Relaxed structures: TaNbC2

In TaNbC2, every Nb atom was replaced by V, Zr or Mo. Each began in the structure of TaNbC2, and the atoms and the lattice relaxed within its symmetry.

TaVC2 (P-6m2), relaxed in PBEsol (our DFT code):
{"group": "P-6m2", "cell": {"a": 2.931, "c": 5.494}, "sites": [["C", "2h", "1/3", "2/3", 0.2336], ["Ta", "1f", "2/3", "1/3", 0.5], ["V", "1e", "2/3", "1/3", 0]]}

TaVC2 (P-6m2), relaxed in LDA (GPAW):
{"group": "P-6m2", "cell": {"a": 2.912, "c": 5.455}, "sites": [["C", "2h", "1/3", "2/3", 0.2338], ["Ta", "1f", "2/3", "1/3", 0.5], ["V", "1e", "2/3", "1/3", 0]]}

TaVC2 (P-6m2), relaxed in r2SCAN (our DFT code):
{"group": "P-6m2", "cell": {"a": 2.957, "c": 5.499}, "sites": [["C", "2h", "1/3", "2/3", 0.2335], ["Ta", "1f", "2/3", "1/3", 0.5], ["V", "1e", "2/3", "1/3", 0]]}

TaZrC2 (P-6m2), relaxed in PBEsol (our DFT code):
{"group": "P-6m2", "cell": {"a": 3.121, "c": 5.781}, "sites": [["C", "2h", "1/3", "2/3", 0.265], ["Ta", "1f", "2/3", "1/3", 0.5], ["Zr", "1e", "2/3", "1/3", 0]]}

TaZrC2 (P-6m2), relaxed in LDA (GPAW):
{"group": "P-6m2", "cell": {"a": 3.096, "c": 5.738}, "sites": [["C", "2h", "1/3", "2/3", 0.2647], ["Ta", "1f", "2/3", "1/3", 0.5], ["Zr", "1e", "2/3", "1/3", 0]]}

TaZrC2 (P-6m2), relaxed in r2SCAN (our DFT code):
{"group": "P-6m2", "cell": {"a": 3.151, "c": 5.789}, "sites": [["C", "2h", "1/3", "2/3", 0.2655], ["Ta", "1f", "2/3", "1/3", 0.5], ["Zr", "1e", "2/3", "1/3", 0]]}

TaVC2 (P-6m2), held on the lattice of TaNbC2, spin-polarized, relaxed in PBEsol (our DFT code):
{"group": "P-6m2", "cell": {"a": 3.026, "c": 5.716}, "sites": [["C", "2h", "1/3", "2/3", 0.237], ["Ta", "1f", "2/3", "1/3", 0.5], ["V", "1e", "2/3", "1/3", 0]]}

TaVC2 (P-6m2), held on the lattice of TaNbC2, spin-polarized, relaxed in LDA (GPAW) (doubtful):
{"group": "P-6m2", "cell": {"a": 3.004, "c": 5.674}, "sites": [["C", "2h", "1/3", "2/3", 0.2364], ["Ta", "1f", "2/3", "1/3", 0.5], ["V", "1e", "2/3", "1/3", 0]]}

TaVC2 (P-6m2), held on the lattice of TaNbC2, spin-polarized, relaxed in r2SCAN (our DFT code) (doubtful):
{"group": "P-6m2", "cell": {"a": 3.053, "c": 5.724}, "sites": [["C", "2h", "1/3", "2/3", 0.2397], ["Ta", "1f", "2/3", "1/3", 0.5], ["V", "1e", "2/3", "1/3", 0]]}
